Relaxed structures: La2BiS

The amount of Se in La2BiS was varied, by putting it in place of one S atom in cells of 28 and 16 atoms. In each cell the atoms and the lattice relaxed.

Se substituting for S in La2BiS (R-3m), 14.3% Se, relaxed in r2SCAN:
{"group": "R-3", "cell": {"a": 11.783, "c": 21.786}, "sites": [["Bi", "3b", 0, 0, 0.5], ["Bi", "18f", 0.0494, 0.8118, 0.1658], ["La", "6c", 0, 0, 0.259], ["La", "18f", 0.0478, 0.8101, 0.408], ["La", "18f", 0.0496, 0.8054, 0.9242], ["S", "18f", 0.047, 0.8093, 0.6666], ["Se", "3a", 0, 0, 0]]}

Se substituting for S in La2BiS (R-3m), 14.3% Se, relaxed in PBEsol:
{"group": "R-3", "cell": {"a": 11.582, "c": 21.538}, "sites": [["Bi", "3a", 0, 0, 0], ["Bi", "18f", 0.0496, 0.2373, 0.6657], ["La", "6c", 0, 0, 0.24], ["La", "18f", 0.0475, 0.2378, 0.9071], ["La", "18f", 0.0499, 0.2446, 0.4252], ["S", "18f", 0.0468, 0.2375, 0.1665], ["Se", "3b", 0, 0, 0.5]]}

Se substituting for S in La2BiS (R-3m), 14.3% Se, relaxed in HISS:
{"group": "R-3", "cell": {"a": 11.74, "c": 21.691}, "sites": [["Bi", "3b", 0, 0, 0.5], ["Bi", "18f", 0.0493, 0.8119, 0.1657], ["La", "6c", 0, 0, 0.2588], ["La", "18f", 0.0479, 0.8102, 0.4083], ["La", "18f", 0.0496, 0.8052, 0.9239], ["S", "18f", 0.047, 0.8092, 0.6666], ["Se", "3a", 0, 0, 0]]}

Se substituting for S in La2BiS (R-3m), 14.3% Se, relaxed in HSE06:
{"group": "R-3", "cell": {"a": 11.722, "c": 21.702}, "sites": [["Bi", "3a", 0, 0, 0], ["Bi", "18f", 0.0494, 0.2374, 0.6657], ["La", "6c", 0, 0, 0.2408], ["La", "18f", 0.0479, 0.2377, 0.908], ["La", "18f", 0.0497, 0.2445, 0.4242], ["S", "18f", 0.047, 0.2378, 0.1666], ["Se", "3b", 0, 0, 0.5]]}

Se substituting for S in La2BiS (R-3m), 25% Se, relaxed in r2SCAN:
{"group": "R-3m", "cell": {"a": 8.929, "c": 21.806}, "sites": [["Bi", "3b", 0, 0, 0.5], ["Bi", "9d", 0, 0.5, 0.5], ["La", "6c", 0, 0, 0.2586], ["La", "18h", 0.0049, 0.5024, 0.2577], ["S", "9e", 0, 0.5, 0], ["Se", "3a", 0, 0, 0]]}

Se substituting for S in La2BiS (R-3m), 25% Se, relaxed in PBEsol:
{"group": "R-3m", "cell": {"a": 8.779, "c": 21.556}, "sites": [["Bi", "3a", 0, 0, 0], ["Bi", "9e", 0, 0.5, 0], ["La", "6c", 0, 0, 0.2403], ["La", "18h", 0.0051, 0.5026, 0.7586], ["S", "9d", 0, 0.5, 0.5], ["Se", "3b", 0, 0, 0.5]]}

Se substituting for S in La2BiS (R-3m), 25% Se, relaxed in HISS:
{"group": "R-3m", "cell": {"a": 8.898, "c": 21.708}, "sites": [["Bi", "3b", 0, 0, 0.5], ["Bi", "9d", 0, 0.5, 0.5], ["La", "6c", 0, 0, 0.2583], ["La", "18h", 0.0048, 0.5024, 0.2574], ["S", "9e", 0, 0.5, 0], ["Se", "3a", 0, 0, 0]]}

Se substituting for S in La2BiS (R-3m), 25% Se, relaxed in HSE06:
{"group": "R-3m", "cell": {"a": 8.886, "c": 21.715}, "sites": [["Bi", "3b", 0, 0, 0.5], ["Bi", "9d", 0, 0.5, 0.5], ["La", "6c", 0, 0, 0.2586], ["La", "18h", 0.0048, 0.5024, 0.2577], ["S", "9e", 0, 0.5, 0], ["Se", "3a", 0, 0, 0]]}
